Relaxed structures: Cu2InBSe4

In Cu2InBSe4, a fraction x of the Se atoms was replaced by Te. Every composition used one cell of 8 atoms with 4 of these sites, and the atoms and the lattice relaxed.

Cu2InBSe4 (I-4), relaxed in HSE06:
{"group": "I-4", "cell": {"a": 5.552, "c": 10.797}, "sites": [["B", "2c", 0, 0.5, 0.25], ["Cu", "2a", 0, 0, 0], ["Cu", "2d", 0, 0.5, 0.75], ["In", "2b", 0, 0, 0.5], ["Se", "8g", 0.2054, 0.2667, 0.1422]]}

Cu2InBSe4 (I-4), relaxed in HSEsol:
{"group": "I-4", "cell": {"a": 5.478, "c": 10.715}, "sites": [["B", "2c", 0, 0.5, 0.25], ["Cu", "2a", 0, 0, 0], ["Cu", "2d", 0, 0.5, 0.75], ["In", "2b", 0, 0, 0.5], ["Se", "8g", 0.2061, 0.264, 0.1421]]}

Cu2InBTeSe3 (P1), relaxed in PBEsol:
8
Lattice="-2.8012 2.7472 5.5134 2.7475 -2.7993 5.5127 2.8169 2.8151 -5.54" pbc="T T T"
Se 4.172 1.187 -1.645
Cu 5.447 0.088 0.048
In 2.851 2.686 0.023
Se 1.138 1.442 1.55
Cu 2.739 -0.055 2.694
B 0.066 2.827 2.696
Te -1.382 1.616 3.983
Se 1.613 1.303 7.056

Cu2InBTeSe3 (P1), relaxed in r2SCAN:
8
Lattice="-2.8346 2.7828 5.5257 2.7837 -2.8418 5.5298 2.8378 2.845 -5.5556" pbc="T T T"
Se 4.191 1.195 -1.638
Cu 5.513 0.074 0.045
In 2.871 2.721 0.018
Se 1.15 1.477 1.548
Cu 2.768 -0.069 2.712
B 0.059 2.857 2.698
Te -1.39 1.629 3.995
Se 1.633 1.293 7.069

Cu2InBTe2Se2 (P1), relaxed in PBEsol:
8
Lattice="-2.7758 2.8318 5.6024 2.8757 -2.8331 5.654 2.7773 2.8346 -5.603" pbc="T T T"
Te 4.194 1.166 -1.515
Cu 0.182 0.038 0.001
In 2.666 2.872 0.024
Se 1.197 1.439 1.641
Cu 2.834 0.092 2.841
B 0.014 2.696 2.812
Se -1.354 1.645 3.98
Te 1.725 1.386 7.2

Cu2InBTe2Se2 (P1), relaxed in r2SCAN:
8
Lattice="-2.8049 2.866 5.6285 2.9074 -2.8607 5.6777 2.806 2.8619 -5.6258" pbc="T T T"
Te 4.227 1.181 -1.515
Cu 0.175 0.034 0.001
In 2.701 2.899 0.027
Se 1.208 1.476 1.642
B 0.014 2.73 2.827
Cu 2.864 0.092 2.852
Se -1.346 1.661 4.006
Te 1.738 1.393 7.228

Cu2InBTe2Se2 (P1), relaxed in HSEsol:
8
Lattice="-2.7807 2.8545 5.5594 2.8933 -2.8326 5.605 2.7806 2.8327 -5.5483" pbc="T T T"
Te 4.178 1.161 -1.495
Cu 0.175 0.037 0
In 2.692 2.878 0.033
Se 1.198 1.482 1.621
Cu 2.848 0.106 2.82
B 0.015 2.714 2.795
Se -1.322 1.65 3.962
Te 1.733 1.378 7.145

Cu2InBTe3Se (P1), relaxed in PBEsol:
8
Lattice="-2.8662 2.9142 5.7292 2.9109 -2.8668 5.7279 2.8591 2.8596 -5.705" pbc="T T T"
Te 4.278 1.177 -1.554
Te 1.215 1.45 1.629
Cu 2.94 0.067 2.924
B -0.071 2.832 2.928
Se -1.393 1.7 4.085
In -0.041 0.12 5.682
Cu -2.759 2.842 5.658
Te 1.7 1.471 7.363

Cu2InBTe3Se (P1), relaxed in r2SCAN:
8
Lattice="-2.8948 2.9424 5.7565 2.9397 -2.8915 5.7536 2.8969 2.8936 -5.7307" pbc="T T T"
Te 4.316 1.198 -1.555
Te 1.234 1.482 1.63
Cu 2.97 0.069 2.928
B -0.066 2.864 2.945
Se -1.386 1.719 4.111
In -0.04 0.12 5.71
Cu -2.791 2.872 5.691
Te 1.716 1.478 7.39

Cu2InBTe4 (I-4), relaxed in HSE06:
{"group": "I-4", "cell": {"a": 5.962, "c": 11.721}, "sites": [["B", "2c", 0, 0.5, 0.25], ["Cu", "2a", 0, 0, 0], ["Cu", "2d", 0, 0.5, 0.75], ["In", "2b", 0, 0, 0.5], ["Te", "8g", 0.2093, 0.2592, 0.1402]]}
